Relaxed structures: In3Al2PSb4

In In3Al2PSb4, one Sb atom in 16 (site 2 of 4) was replaced by Ge, As or Sn. All runs used one cell of 40 atoms, in which the atoms and the lattice relaxed.

In3Al2PSb4 (R3m), relaxed in r2SCAN:
{"group": "R3m", "cell": {"a": 4.438, "c": 54.263}, "sites": [["Al", "3a", 0, 0, 0.4037], ["Al", "3a", 0, 0, 0.6005], ["In", "3a", 0, 0, 0.0026], ["In", "3a", 0, 0, 0.1994], ["In", "3a", 0, 0, 0.7943], ["P", "3a", 0, 0, 0.4473], ["Sb", "3a", 0, 0, 0.0546], ["Sb", "3a", 0, 0, 0.2515], ["Sb", "3a", 0, 0, 0.6495], ["Sb", "3a", 0, 0, 0.8465]]}

In3Al2PSb4 (R3m), relaxed in PBEsol:
{"group": "R3m", "cell": {"a": 4.42, "c": 53.968}, "sites": [["Al", "3a", 0, 0, 0.4037], ["Al", "3a", 0, 0, 0.6004], ["In", "3a", 0, 0, 0.0027], ["In", "3a", 0, 0, 0.1993], ["In", "3a", 0, 0, 0.7942], ["P", "3a", 0, 0, 0.4475], ["Sb", "3a", 0, 0, 0.0547], ["Sb", "3a", 0, 0, 0.2515], ["Sb", "3a", 0, 0, 0.6496], ["Sb", "3a", 0, 0, 0.8464]]}

In3Al2PSb4 (R3m), relaxed in r2SCAN+rVV10:
{"group": "R3m", "cell": {"a": 4.42, "c": 54.042}, "sites": [["Al", "3a", 0, 0, 0.3996], ["Al", "3a", 0, 0, 0.5963], ["In", "3a", 0, 0, 0.2057], ["In", "3a", 0, 0, 0.8006], ["In", "3a", 0, 0, 0.9974], ["P", "3a", 0, 0, 0.5526], ["Sb", "3a", 0, 0, 0.1536], ["Sb", "3a", 0, 0, 0.3505], ["Sb", "3a", 0, 0, 0.7485], ["Sb", "3a", 0, 0, 0.9454]]}

In3Al2PSb4 (R3m), relaxed in r2SCAN0:
{"group": "R3m", "cell": {"a": 4.405, "c": 53.945}, "sites": [["Al", "3a", 0, 0, 0.4037], ["Al", "3a", 0, 0, 0.6005], ["In", "3a", 0, 0, 0.0025], ["In", "3a", 0, 0, 0.1994], ["In", "3a", 0, 0, 0.7945], ["P", "3a", 0, 0, 0.4474], ["Sb", "3a", 0, 0, 0.0545], ["Sb", "3a", 0, 0, 0.2514], ["Sb", "3a", 0, 0, 0.6496], ["Sb", "3a", 0, 0, 0.8465]]}

In3Al2PSb4 (R3m), relaxed in HSE06:
{"group": "R3m", "cell": {"a": 4.43, "c": 54.22}, "sites": [["Al", "3a", 0, 0, 0.4037], ["Al", "3a", 0, 0, 0.6005], ["In", "3a", 0, 0, 0.0025], ["In", "3a", 0, 0, 0.1994], ["In", "3a", 0, 0, 0.7945], ["P", "3a", 0, 0, 0.4473], ["Sb", "3a", 0, 0, 0.0545], ["Sb", "3a", 0, 0, 0.2515], ["Sb", "3a", 0, 0, 0.6496], ["Sb", "3a", 0, 0, 0.8466]]}

Ge substituting for Sb (site 2 of 4) in In3Al2PSb4 (R3m), 1 in 16, relaxed in r2SCAN:
{"group": "R3m", "cell": {"a": 8.818, "c": 54.347}, "sites": [["Al", "3a", 0, 0, 0.4006], ["Al", "3a", 0, 0, 0.5958], ["Al", "9b", 0.1669, 0.3338, 0.9289], ["Al", "9b", 0.167, 0.3339, 0.7333], ["Ge", "3a", 0, 0, 0.154], ["In", "3a", 0, 0, 0.2025], ["In", "3a", 0, 0, 0.8014], ["In", "3a", 0, 0, 0.9967], ["In", "9b", 0.0008, 0.5004, 0.9969], ["In", "9b", 0.0217, 0.5108, 0.8017], ["In", "9b", 0.1675, 0.3351, 0.5386], ["P", "3a", 0, 0, 0.5525], ["P", "9b", 0.1675, 0.3351, 0.8856], ["Sb", "3a", 0, 0, 0.3513], ["Sb", "3a", 0, 0, 0.7491], ["Sb", "3a", 0, 0, 0.945], ["Sb", "9b", 0.0004, 0.5002, 0.9452], ["Sb", "9b", 0.0009, 0.5005, 0.7493], ["Sb", "9b", 0.0054, 0.5027, 0.1533], ["Sb", "9b", 0.1667, 0.3333, 0.6841]]}

Ge substituting for Sb (site 2 of 4) in In3Al2PSb4 (R3m), 1 in 16, relaxed in PBEsol:
{"group": "R3m", "cell": {"a": 8.779, "c": 54.089}, "sites": [["Al", "3a", 0, 0, 0.4006], ["Al", "3a", 0, 0, 0.5958], ["Al", "9b", 0.1668, 0.3337, 0.7333], ["Al", "9b", 0.1669, 0.3337, 0.9289], ["Ge", "3a", 0, 0, 0.1543], ["In", "3a", 0, 0, 0.2028], ["In", "3a", 0, 0, 0.8016], ["In", "3a", 0, 0, 0.9967], ["In", "9b", 0.0009, 0.5004, 0.9968], ["In", "9b", 0.022, 0.511, 0.8016], ["In", "9b", 0.1675, 0.3349, 0.5387], ["P", "3a", 0, 0, 0.5523], ["P", "9b", 0.1676, 0.3351, 0.8854], ["Sb", "3a", 0, 0, 0.3513], ["Sb", "3a", 0, 0, 0.7493], ["Sb", "3a", 0, 0, 0.945], ["Sb", "9b", 0.0001, 0.5001, 0.3508], ["Sb", "9b", 0.0003, 0.5002, 0.9452], ["Sb", "9b", 0.0009, 0.5005, 0.7494], ["Sb", "9b", 0.0062, 0.5031, 0.1533]]}

Ge substituting for Sb (site 2 of 4) in In3Al2PSb4 (R3m), 1 in 16, relaxed in r2SCAN+rVV10:
{"group": "R3m", "cell": {"a": 8.78, "c": 54.143}, "sites": [["Al", "3a", 0, 0, 0.4042], ["Al", "3a", 0, 0, 0.5993], ["Al", "9b", 0.0005, 0.5002, 0.4045], ["Al", "9b", 0.0005, 0.5003, 0.6], ["Ge", "3a", 0, 0, 0.8458], ["In", "3a", 0, 0, 0.0033], ["In", "3a", 0, 0, 0.1985], ["In", "3a", 0, 0, 0.7974], ["In", "9b", 0.0017, 0.5008, 0.7948], ["In", "9b", 0.1671, 0.3343, 0.3365], ["In", "9b", 0.1777, 0.3554, 0.5317], ["P", "3a", 0, 0, 0.4476], ["P", "9b", 0.0018, 0.5009, 0.4479], ["Sb", "3a", 0, 0, 0.055], ["Sb", "3a", 0, 0, 0.2509], ["Sb", "3a", 0, 0, 0.6486], ["Sb", "9b", 0.1667, 0.3333, 0.9825], ["Sb", "9b", 0.1668, 0.3337, 0.3881], ["Sb", "9b", 0.1671, 0.3343, 0.5839], ["Sb", "9b", 0.1695, 0.3391, 0.18]]}

Ge substituting for Sb (site 2 of 4) in In3Al2PSb4 (R3m), 1 in 16, relaxed in HSE06:
{"group": "R3m", "cell": {"a": 8.805, "c": 54.31}, "sites": [["Al", "3a", 0, 0, 0.4002], ["Al", "3a", 0, 0, 0.5961], ["Al", "9b", 0.1669, 0.3338, 0.9292], ["Al", "9b", 0.1669, 0.3338, 0.7329], ["Ge", "3a", 0, 0, 0.1543], ["In", "3a", 0, 0, 0.203], ["In", "3a", 0, 0, 0.801], ["In", "3a", 0, 0, 0.997], ["In", "9b", 0.0008, 0.5004, 0.9972], ["In", "9b", 0.0207, 0.5104, 0.8011], ["In", "9b", 0.1675, 0.335, 0.5389], ["P", "3a", 0, 0, 0.5526], ["P", "9b", 0.1675, 0.3349, 0.8857], ["Sb", "3a", 0, 0, 0.3511], ["Sb", "3a", 0, 0, 0.7489], ["Sb", "3a", 0, 0, 0.9452], ["Sb", "9b", 0, 0.5, 0.3506], ["Sb", "9b", 0.0003, 0.5002, 0.9454], ["Sb", "9b", 0.001, 0.5005, 0.7491], ["Sb", "9b", 0.005, 0.5025, 0.1534]]}

As substituting for Sb (site 2 of 4) in In3Al2PSb4 (R3m), 1 in 16, relaxed in r2SCAN:
{"group": "R3m", "cell": {"a": 8.845, "c": 54.036}, "sites": [["Al", "3a", 0, 0, 0.4036], ["Al", "3a", 0, 0, 0.599], ["Al", "9b", 0.0008, 0.5004, 0.6004], ["Al", "9b", 0.002, 0.501, 0.4043], ["As", "3a", 0, 0, 0.8465], ["In", "3a", 0, 0, 0.0033], ["In", "3a", 0, 0, 0.1994], ["In", "3a", 0, 0, 0.7967], ["In", "9b", 0.0003, 0.5002, 0.7946], ["In", "9b", 0.1675, 0.3349, 0.3357], ["In", "9b", 0.1736, 0.3472, 0.5316], ["P", "3a", 0, 0, 0.4473], ["P", "9b", 0.0023, 0.5012, 0.4481], ["Sb", "3a", 0, 0, 0.0556], ["Sb", "3a", 0, 0, 0.2517], ["Sb", "3a", 0, 0, 0.6484], ["Sb", "9b", 0.0011, 0.5006, 0.6496], ["Sb", "9b", 0.167, 0.334, 0.3879], ["Sb", "9b", 0.1671, 0.3341, 0.18], ["Sb", "9b", 0.168, 0.3361, 0.5841]]}

As substituting for Sb (site 2 of 4) in In3Al2PSb4 (R3m), 1 in 16, relaxed in PBEsol:
{"group": "R3m", "cell": {"a": 8.809, "c": 53.763}, "sites": [["Al", "3a", 0, 0, 0.4012], ["Al", "3a", 0, 0, 0.5964], ["Al", "9b", 0.1671, 0.3342, 0.733], ["Al", "9b", 0.1677, 0.3355, 0.929], ["As", "3a", 0, 0, 0.1536], ["In", "3a", 0, 0, 0.2034], ["In", "3a", 0, 0, 0.8007], ["In", "3a", 0, 0, 0.9965], ["In", "9b", 0.0017, 0.5008, 0.9975], ["In", "9b", 0.0139, 0.5069, 0.8018], ["In", "9b", 0.1668, 0.3337, 0.5389], ["P", "3a", 0, 0, 0.5525], ["P", "9b", 0.1678, 0.3357, 0.885], ["Sb", "3a", 0, 0, 0.3516], ["Sb", "3a", 0, 0, 0.7484], ["Sb", "3a", 0, 0, 0.9443], ["Sb", "9b", 0.0006, 0.5003, 0.9454], ["Sb", "9b", 0.0009, 0.5005, 0.1534], ["Sb", "9b", 0.0028, 0.5014, 0.7494], ["Sb", "9b", 0.1673, 0.3346, 0.6836]]}

As substituting for Sb (site 2 of 4) in In3Al2PSb4 (R3m), 1 in 16, relaxed in r2SCAN+rVV10:
{"group": "R3m", "cell": {"a": 8.808, "c": 53.814}, "sites": [["Al", "3a", 0, 0, 0.4035], ["Al", "3a", 0, 0, 0.5988], ["Al", "9b", 0.0009, 0.5004, 0.6004], ["Al", "9b", 0.0021, 0.5011, 0.4043], ["As", "3a", 0, 0, 0.8464], ["In", "3a", 0, 0, 0.0034], ["In", "3a", 0, 0, 0.1994], ["In", "3a", 0, 0, 0.7967], ["In", "9b", 0.0003, 0.5002, 0.7946], ["In", "9b", 0.1675, 0.3351, 0.3357], ["In", "9b", 0.1737, 0.3474, 0.5316], ["P", "3a", 0, 0, 0.4474], ["P", "9b", 0.0024, 0.5012, 0.4482], ["Sb", "3a", 0, 0, 0.0556], ["Sb", "3a", 0, 0, 0.2517], ["Sb", "3a", 0, 0, 0.6483], ["Sb", "9b", 0.0013, 0.5006, 0.6496], ["Sb", "9b", 0.167, 0.334, 0.3879], ["Sb", "9b", 0.1671, 0.3342, 0.18], ["Sb", "9b", 0.1681, 0.3362, 0.584]]}

As substituting for Sb (site 2 of 4) in In3Al2PSb4 (R3m), 1 in 16, relaxed in r2SCAN0:
{"group": "R3m", "cell": {"a": 8.781, "c": 53.741}, "sites": [["Al", "3a", 0, 0, 0.401], ["Al", "3a", 0, 0, 0.5964], ["Al", "9b", 0.1671, 0.3342, 0.7329], ["Al", "9b", 0.1677, 0.3354, 0.9291], ["As", "3a", 0, 0, 0.1535], ["In", "3a", 0, 0, 0.2031], ["In", "3a", 0, 0, 0.8006], ["In", "3a", 0, 0, 0.9967], ["In", "9b", 0.0015, 0.5008, 0.9977], ["In", "9b", 0.0136, 0.5068, 0.8017], ["In", "9b", 0.1668, 0.3337, 0.5387], ["P", "3a", 0, 0, 0.5525], ["P", "9b", 0.1679, 0.3357, 0.8851], ["Sb", "3a", 0, 0, 0.3516], ["Sb", "3a", 0, 0, 0.7484], ["Sb", "3a", 0, 0, 0.9445], ["Sb", "9b", 0.0007, 0.5003, 0.9456], ["Sb", "9b", 0.0007, 0.5004, 0.1533], ["Sb", "9b", 0.0027, 0.5014, 0.7494], ["Sb", "9b", 0.1673, 0.3345, 0.6837]]}

As substituting for Sb (site 2 of 4) in In3Al2PSb4 (R3m), 1 in 16, relaxed in HSE06:
{"group": "R3m", "cell": {"a": 8.83, "c": 54.009}, "sites": [["Al", "3a", 0, 0, 0.4036], ["Al", "3a", 0, 0, 0.5991], ["Al", "9b", 0.0008, 0.5004, 0.6005], ["Al", "9b", 0.002, 0.501, 0.4042], ["As", "3a", 0, 0, 0.8465], ["In", "3a", 0, 0, 0.0033], ["In", "3a", 0, 0, 0.1994], ["In", "3a", 0, 0, 0.7967], ["In", "9b", 0.0004, 0.5002, 0.7946], ["In", "9b", 0.1674, 0.3348, 0.3357], ["In", "9b", 0.1734, 0.3469, 0.5316], ["P", "3a", 0, 0, 0.4474], ["P", "9b", 0.0023, 0.5011, 0.4481], ["Sb", "3a", 0, 0, 0.0555], ["Sb", "3a", 0, 0, 0.2516], ["Sb", "3a", 0, 0, 0.6485], ["Sb", "9b", 0.0011, 0.5006, 0.6496], ["Sb", "9b", 0.167, 0.3339, 0.3878], ["Sb", "9b", 0.167, 0.3341, 0.18], ["Sb", "9b", 0.168, 0.336, 0.584]]}

Sn substituting for Sb (site 2 of 4) in In3Al2PSb4 (R3m), 1 in 16, spin-polarized, relaxed in r2SCAN:
{"group": "R3m", "cell": {"a": 8.847, "c": 54.567}, "sites": [["Al", "3a", 0, 0, 0.4038], ["Al", "3a", 0, 0, 0.6014], ["Al", "9b", 0.1671, 0.3343, 0.934], ["Al", "9b", 0.1674, 0.3347, 0.7368], ["In", "3a", 0, 0, 0.0022], ["In", "3a", 0, 0, 0.1991], ["In", "3a", 0, 0, 0.7946], ["In", "9b", 0.0007, 0.5004, 0.0029], ["In", "9b", 0.0012, 0.5006, 0.7941], ["In", "9b", 0.1692, 0.3383, 0.5336], ["P", "3a", 0, 0, 0.4472], ["P", "9b", 0.167, 0.334, 0.7801], ["Sb", "3a", 0, 0, 0.0538], ["Sb", "3a", 0, 0, 0.2511], ["Sb", "3a", 0, 0, 0.65], ["Sb", "9b", 0.0003, 0.5001, 0.0546], ["Sb", "9b", 0.0014, 0.5007, 0.252], ["Sb", "9b", 0.1672, 0.3344, 0.9827], ["Sb", "9b", 0.168, 0.3361, 0.1796], ["Sn", "3a", 0, 0, 0.8456]]}

Sn substituting for Sb (site 2 of 4) in In3Al2PSb4 (R3m), 1 in 16, spin-polarized, relaxed in PBEsol:
{"group": "R3m", "cell": {"a": 8.809, "c": 54.302}, "sites": [["Al", "3a", 0, 0, 0.3987], ["Al", "3a", 0, 0, 0.5961], ["Al", "9b", 0.0013, 0.5007, 0.3994], ["Al", "9b", 0.0017, 0.5008, 0.5965], ["In", "3a", 0, 0, 0.2058], ["In", "3a", 0, 0, 0.8011], ["In", "3a", 0, 0, 0.9978], ["In", "9b", 0.0057, 0.5028, 0.7998], ["In", "9b", 0.167, 0.334, 0.3303], ["In", "9b", 0.1672, 0.3344, 0.5394], ["P", "3a", 0, 0, 0.5525], ["P", "9b", 0.0007, 0.5004, 0.553], ["Sb", "3a", 0, 0, 0.3499], ["Sb", "3a", 0, 0, 0.7491], ["Sb", "3a", 0, 0, 0.9462], ["Sb", "9b", 0.0014, 0.5007, 0.3505], ["Sb", "9b", 0.0035, 0.5017, 0.1538], ["Sb", "9b", 0.1668, 0.3336, 0.2786], ["Sb", "9b", 0.1673, 0.3347, 0.0814], ["Sn", "3a", 0, 0, 0.1547]]}

Sn substituting for Sb (site 2 of 4) in In3Al2PSb4 (R3m), 1 in 16, spin-polarized, relaxed in r2SCAN+rVV10:
{"group": "R3m", "cell": {"a": 8.808, "c": 54.359}, "sites": [["Al", "3a", 0, 0, 0.4039], ["Al", "3a", 0, 0, 0.6014], ["Al", "9b", 0.1672, 0.3344, 0.9339], ["Al", "9b", 0.1674, 0.3348, 0.7368], ["In", "3a", 0, 0, 0.0022], ["In", "3a", 0, 0, 0.199], ["In", "3a", 0, 0, 0.7945], ["In", "9b", 0.0008, 0.5004, 0.003], ["In", "9b", 0.0012, 0.5006, 0.7941], ["In", "9b", 0.1693, 0.3387, 0.5336], ["P", "3a", 0, 0, 0.4473], ["P", "9b", 0.167, 0.3341, 0.7802], ["Sb", "3a", 0, 0, 0.0538], ["Sb", "3a", 0, 0, 0.251], ["Sb", "3a", 0, 0, 0.65], ["Sb", "9b", 0.0003, 0.5001, 0.0546], ["Sb", "9b", 0.0014, 0.5007, 0.2519], ["Sb", "9b", 0.1673, 0.3346, 0.9827], ["Sb", "9b", 0.1682, 0.3364, 0.1796], ["Sn", "3a", 0, 0, 0.8455]]}
